Relaxed structures: Hf6VAs2

In Hf6VAs2, one Hf atom in 18 (12-fold site) was replaced by Zr, Nb or Ta. All runs used one cell of 27 atoms, in which the atoms and the lattice relaxed.

Hf6VAs2 (P31m), relaxed in r2SCAN:
{"group": "P31m", "cell": {"a": 7.368, "c": 3.677}, "sites": [["As", "2b", "1/3", "2/3", 0.4998], ["Hf", "3c", 0, 0.4095, 0.0001], ["Hf", "3c", 0, 0.7501, 0.5], ["V", "1a", 0, 0, 0.0003]]}

Hf6VAs2 (P31m), relaxed in PBEsol:
{"group": "P31m", "cell": {"a": 7.335, "c": 3.615}, "sites": [["As", "2b", "1/3", "2/3", 0.4997], ["Hf", "3c", 0, 0.4097, 0], ["Hf", "3c", 0, 0.7486, 0.5], ["V", "1a", 0, 0, 0.0004]]}

Zr substituting for Hf (12-fold site) in Hf6VAs2 (P31m), 1 in 18, relaxed in r2SCAN:
27
Lattice="7.3755 0 3.6767 -3.6878 6.388 3.6768 -3.6878 -6.388 3.6768" pbc="T T T"
Hf -1.839 0 1.847
Hf -1.506 -2.613 3.676
V 0.011 0 3.678
Hf 3.017 0 3.684
Hf -1.506 2.613 3.676
Hf -2.77 -4.796 5.505
As -0.01 -4.244 5.514
As -3.679 -2.129 5.513
As 3.687 -2.128 5.516
Hf 0.922 -1.591 5.525
Hf -1.837 0 5.505
Hf 0.922 1.591 5.525
As -3.679 2.129 5.513
As 3.687 2.128 5.516
As -0.01 4.244 5.514
Hf -2.77 4.796 5.505
Hf -4.356 0 7.345
Hf 2.178 -3.771 7.358
Hf -1.513 -2.621 7.351
V -0.015 0 7.371
Hf 3.022 0 7.355
Hf -1.513 2.621 7.351
Hf 2.178 3.771 7.358
Hf 0.937 -1.602 9.191
Zr -1.861 0 9.193
Hf 0.937 1.602 9.191
V -0.01 0 11.015

Zr substituting for Hf (12-fold site) in Hf6VAs2 (P31m), 1 in 18, relaxed in PBEsol:
27
Lattice="7.343 0 3.6121 -3.6716 6.3594 3.6122 -3.6716 -6.3594 3.6122" pbc="T T T"
Hf -1.843 0 1.815
Hf -1.502 -2.602 3.611
V 0.01 0 3.613
Hf 3.005 0 3.617
Hf -1.502 2.602 3.611
Hf -2.751 -4.763 5.409
As -0.007 -4.23 5.417
As -3.665 -2.12 5.416
As 3.67 -2.118 5.418
Hf 0.922 -1.596 5.427
Hf -1.842 0 5.409
Hf 0.922 1.596 5.427
As -3.665 2.12 5.416
As 3.67 2.118 5.418
As -0.007 4.23 5.417
Hf -2.751 4.763 5.409
Hf 2.167 -3.753 7.227
Hf -1.507 -2.61 7.223
Hf -4.336 0 7.219
V -0.012 0 7.241
Hf 3.008 0 7.226
Hf -1.507 2.61 7.223
Hf 2.167 3.753 7.227
Hf 0.936 -1.606 9.031
Zr -1.857 0 9.031
Hf 0.936 1.606 9.031
V -0.008 0 10.823

Nb substituting for Hf (12-fold site) in Hf6VAs2 (P31m), 1 in 18, relaxed in r2SCAN:
27
Lattice="7.4025 0 3.6689 -3.7004 6.3335 3.6671 -3.7004 -6.3335 3.6671" pbc="T T T"
Hf -1.841 0 1.838
Hf 3.073 0 3.637
Hf -1.494 -2.584 3.665
V -0.028 0 3.677
Hf -1.494 2.584 3.665
Hf -2.758 -4.794 5.468
As 0 -4.202 5.502
As -3.675 -2.128 5.495
As 3.702 -2.114 5.504
Hf 0.944 -1.548 5.539
Hf -1.847 0 5.504
Hf 0.944 1.548 5.539
As -3.675 2.128 5.495
As 3.702 2.114 5.504
As 0 4.202 5.502
Hf -2.758 4.794 5.468
Hf 2.18 -3.776 7.315
Hf 3.065 0 7.348
Hf 2.18 3.776 7.315
Hf -1.53 -2.58 7.358
Hf -4.315 0 7.351
V -0.131 0 7.438
Hf -1.53 2.58 7.358
Hf 0.985 -1.568 9.166
Nb -1.93 0 9.161
Hf 0.985 1.568 9.166
V -0.131 0 10.898

Nb substituting for Hf (12-fold site) in Hf6VAs2 (P31m), 1 in 18, relaxed in PBEsol:
27
Lattice="7.3498 0 3.6012 -3.6748 6.321 3.6011 -3.6748 -6.321 3.6011" pbc="T T T"
Hf -1.841 0 1.804
Hf -1.489 -2.587 3.599
V -0.01 0 3.606
Hf 3.044 0 3.578
Hf -1.489 2.587 3.599
Hf -2.738 -4.762 5.373
As 0.005 -4.209 5.403
As -3.657 -2.12 5.395
As 3.673 -2.109 5.404
Hf 0.931 -1.567 5.433
Hf -1.847 0 5.401
Hf 0.931 1.567 5.433
As -3.657 2.12 5.395
As 3.673 2.109 5.404
As 0.005 4.209 5.403
Hf -2.738 4.762 5.373
Hf 2.16 -3.758 7.186
Hf -1.519 -2.584 7.221
Hf -4.291 0 7.214
Hf 3.03 0 7.212
Hf -1.519 2.584 7.221
Hf 2.16 3.758 7.186
V -0.099 0 7.291
Hf 0.965 -1.587 9.002
Nb -1.899 0 9
Hf 0.965 1.587 9.002
V -0.098 0 10.715

Ta substituting for Hf (12-fold site) in Hf6VAs2 (P31m), 1 in 18, relaxed in r2SCAN:
27
Lattice="7.3986 0 3.669 -3.6989 6.328 3.6681 -3.6989 -6.328 3.6681" pbc="T T T"
Hf 0.944 -1.544 1.817
Hf 0.944 1.544 1.817
Hf 3.074 0 3.636
Hf -1.502 -2.586 3.668
V -0.044 0 3.676
Hf -1.502 2.586 3.668
As 0.005 -4.209 5.505
As -3.683 -2.123 5.498
As 3.7 -2.113 5.502
Hf 0.942 -1.552 5.524
Hf -1.853 0 5.515
Hf 5.555 0 5.495
Hf 0.942 1.552 5.524
As -3.683 2.123 5.498
As 3.7 2.113 5.502
As 0.005 4.209 5.505
Hf 2.174 -3.771 7.314
Hf 3.065 0 7.343
Hf 2.174 3.771 7.314
Hf -1.529 -2.572 7.361
Hf -4.315 0 7.362
V -0.102 0 7.412
Hf -1.529 2.572 7.361
Hf 0.97 -1.562 9.168
Ta -1.908 0 9.164
Hf 0.97 1.562 9.168
V -0.105 0 10.928

Ta substituting for Hf (12-fold site) in Hf6VAs2 (P31m), 1 in 18, relaxed in PBEsol:
27
Lattice="7.3431 0 3.6017 -3.6718 6.323 3.6023 -3.6718 -6.323 3.6023" pbc="T T T"
Hf -1.495 -2.592 3.601
V -0.02 0 3.606
Hf 3.04 0 3.578
Hf -1.495 2.592 3.601
Hf -2.737 -4.754 5.39
As 0.008 -4.218 5.405
As -3.663 -2.116 5.398
As 3.669 -2.109 5.403
Hf 0.927 -1.576 5.418
Hf -1.85 0 5.414
Hf 5.503 0 5.393
Hf 0.927 1.576 5.418
As -3.663 2.116 5.398
As 3.669 2.109 5.403
As 0.008 4.218 5.405
Hf -2.737 4.754 5.39
Hf 2.155 -3.757 7.186
Hf -1.517 -2.578 7.225
Hf -4.293 0 7.225
Hf 3.026 0 7.206
Hf -1.517 2.578 7.225
Hf 2.155 3.757 7.186
V -0.061 0 7.264
Hf 0.947 -1.585 9.004
Ta -1.877 0 9.003
Hf 0.947 1.585 9.004
V -0.064 0 10.747
